Relaxed structures: HfW2

In HfW2, one Hf atom in 8 was replaced by Sc or Y. All runs used one cell of 24 atoms, in which the atoms and the lattice relaxed.

Sc substituting for Hf in HfW2 (Fd-3m), 1 in 8, relaxed in r2SCAN (VASP):
{"group": "P-43m", "cell": {"a": 7.59}, "sites": [["Hf", "3c", 0, 0.5, 0.5], ["Hf", "4e", 0.2499, 0.2499, 0.7501], ["Sc", "1a", 0, 0, 0], ["W", "4e", 0.3751, 0.3751, 0.3751], ["W", "12i", 0.1253, 0.1253, 0.3755]]}

Sc substituting for Hf in HfW2 (Fd-3m), 1 in 8, relaxed in PBEsol (Quantum ESPRESSO):
{"group": "P-43m", "cell": {"a": 7.542}, "sites": [["Hf", "3c", 0, 0.5, 0.5], ["Hf", "4e", 0.2498, 0.2498, 0.7502], ["Sc", "1a", 0, 0, 0], ["W", "4e", 0.3751, 0.3751, 0.3751], ["W", "12i", 0.1253, 0.1253, 0.3754]]}

Y substituting for Hf in HfW2 (Fd-3m), 1 in 8, relaxed in r2SCAN (VASP):
{"group": "P-43m", "cell": {"a": 7.615}, "sites": [["Hf", "3c", 0, 0.5, 0.5], ["Hf", "4e", 0.2512, 0.2512, 0.7488], ["W", "4e", 0.3755, 0.3755, 0.3755], ["W", "12i", 0.1265, 0.1265, 0.3773], ["Y", "1a", 0, 0, 0]]}

Y substituting for Hf in HfW2 (Fd-3m), 1 in 8, relaxed in PBEsol (Quantum ESPRESSO):
{"group": "P-43m", "cell": {"a": 7.566}, "sites": [["Hf", "3c", 0, 0.5, 0.5], ["Hf", "4e", 0.251, 0.251, 0.749], ["W", "4e", 0.3755, 0.3755, 0.3755], ["W", "12i", 0.1264, 0.1264, 0.3772], ["Y", "1a", 0, 0, 0]]}
